Magnetic moments of Ba2Cr2MnO8 (C2/m)

The starting structure is that of Ca2Mn3O8 (C2/m), with the Mn on one of its sites replaced by Cr, and Ca replaced by Ba.

VASP relaxed the atoms and the lattice in PBE+U, with PBE PAW potentials (O, Cr_pv, Mn_pv, Ba_sv_GW), a 520 eV cutoff, Gaussian smearing of 0.05 eV, U = 3.7 eV on Cr d, U = 3.9 eV on Mn d and 4×4×5 k-points along the computed cell's own vectors. r2SCAN was run once at that geometry, with no U, from the same starting spins. Its potential for Cr has the 3p shell in the core. The spins are collinear and spin–orbit coupling is left out, so no moment has an orbital part. An atom's moment is the part within a sphere round it, so the atoms' moments needn't add up to the cell's. In a test, such moments on V to Ni lay typically 0.2 to 0.4 μB from measured ordered moments. In a test, a search of spin orders like the one below ended with antiparallel spins for three in four known antiferromagnets, and with parallel ones for seven in eight ferromagnets.

Computing times, on virtual CPUs of a shared Intel Xeon server
Method | k-points | Work | Runs | Total CPU time
PBE+U (VASP) | 4×4×5 | 1 cell of 13 atoms, relaxed | 7 | 6.3 h
r2SCAN (VASP) | 4×4×5 | 1 cell of 13 atoms, fixed geometry | 1 | 43 min
A total includes any relaxation, mostly from another method's geometry, and further runs for band edges, spin states, other properties or references, whose cells and meshes can differ.

The PBE+U formation energy is against the pure elements, each relaxed by the same method but with no U on Cr or Mn. It includes the fitted corrections of Wang et al. (2021) that the Materials Project uses: −0.687 eV for each O, −1.999 eV for each Cr and −1.668 eV for each Mn. In a test on known compounds, such values lay typically 0.05 eV per atom from measured enthalpies, and over 0.18 in one case of ten. It doesn't show whether the crystal is stable against other compounds.

The crystal is monoclinic (C2/m). Its 13-atom cell in fractional coordinates:
a, b, c = 6.943, 6.943, 5.118 Å; α, β, γ = 108.18°, 108.18°, 53.06°
O 0.5984 0.5984 0.9915
O 0.4016 0.4016 0.0085
O 0.0895 0.0895 0.8954
O 0.9105 0.9105 0.1046
O 0.1228 0.703 0.6204
O 0.703 0.1228 0.6204
O 0.297 0.8772 0.3796
O 0.8772 0.297 0.3796
Cr 0.739 0.261 0
Cr 0.261 0.739 0
Mn 0 0 0.5
Ba 0.2813 0.2813 0.325
Ba 0.7187 0.7187 0.675

Spin moments in μB, in the same order of atoms:
PBE+U: −0.07 −0.07 −0.08 −0.08 −0.10 −0.10 −0.10 −0.10 2.26 2.26 3.16 0.00 0.00
r2SCAN: −0.03 −0.03 −0.03 −0.03 −0.08 −0.08 −0.08 −0.08 2.18 2.18 2.94 0.00 0.00

Property | Method and value
Net spin moment of the 13-atom cell | PBE+U gives 7.00 μB, r2SCAN gives 7.00 μB
Formation energy | PBE+U gives −2.422 eV/atom
Volume | PBE+U gives 14.22 Å³ per atom

In PBE+U the state given has parallel spins, and a gap at the computed k-points. Its spins started with sizes of 4 μB on Cr and 5 μB on Mn. The crystal was first relaxed from a start with parallel spins, and two other patterns of signs were then tried at that geometry. The first state is the one given. The nearest other had antiparallel spins that cancel, and lay within 1 meV per atom of Cr or Mn of it, above or below. So small a difference leaves the true order open. The relaxation kept the symmetry of the atoms and their starting spins. Any distortions of under 0.02 Å were then averaged out.